WRuCu2 (Ama2)

WRuCu2 was derived from WRuIr2 (Ama2) by replacing Ir by Cu.

The geometry is from r2SCAN (our DFT code, 500 eV cutoff) under symmetry constraints. Values from PBEsol (our DFT code) follow a separate relaxation.

Computing times, on virtual CPUs of a shared AMD EPYC server
Method | k-points | One run
r2SCAN (our DFT code) | 8×7×7 | 68 s on 1 CPU
PBEsol (our DFT code) | 8×7×7 | 67 s on 1 CPU
mTASK (VASP) | 8×7×7 | not given
r2SCAN+D3(BJ)-ATM (our DFT code) | 8×7×7 | 91 s on 2 CPUs
HSE06 (our DFT code) | 7×6×6 | 80 s on 4 CPUs
HSE03+SOC (our DFT code) | 7×6×6 | 3.6 min on 16 CPUs
One run is the wall time to compute the 8-atom cell from scratch, at fixed geometry with those k-points, plus any analysis of its bands, orbitals and charges, which differs between methods.

The resistivity is only the part that phonons cause in a perfect, ordered crystal, by the Boltzmann equation with harmonic phonons and no thermal expansion. In tests, half of 74 compounds measured 1.1 to 2 times r2SCAN's value, or 1.2 to 2.1 times PBEsol's, in part from their defects. A quarter measured more, carbides often several times as much, and a few about a third less than was computed. Spin-orbit coupling is left out, and can matter with W: in tests with Ta, W, Re, Ir and Pt, leaving it out put the resistivity 4 to 36% low. The mean over directions is the inverse of the mean conductivity, and is near a polycrystal's value.

The crystal is orthorhombic (Ama2). Its primitive cell in extended XYZ format, in Å:
8
Lattice="4.3447 0 0 0 4.5802 2.646 0 -4.5802 2.646" pbc="T T T"
Ru 1.086 -0.884 4.017
Ru 3.259 0.884 4.017
W 1.086 -3.054 2.62
W 3.259 3.054 2.62
Cu 1.086 1.431 2.617
Cu 3.259 -1.431 2.617
Cu 1.086 -0.729 1.378
Cu 3.259 0.729 1.378

Property | Method and value
Formation energy (eV/atom) | r2SCAN gives 0.231, PBEsol gives 0.213
Volume per atom (Å³) | r2SCAN gives 13.16, PBEsol gives 12.99
Resistivity from phonons at 300 K (mean over directions), in μΩ cm | r2SCAN gives 41.0, PBEsol gives 38.3
Bulk modulus (GPa) | PBEsol gives 249

It has no band gap in r2SCAN, and the states at the Fermi level are mainly W d and Ru d. It has none in HSE06 or HSE03+SOC either.

At 0 K, r2SCAN finds no imaginary vibration in a supercell of 96 atoms. In r2SCAN it is unstable against its elements.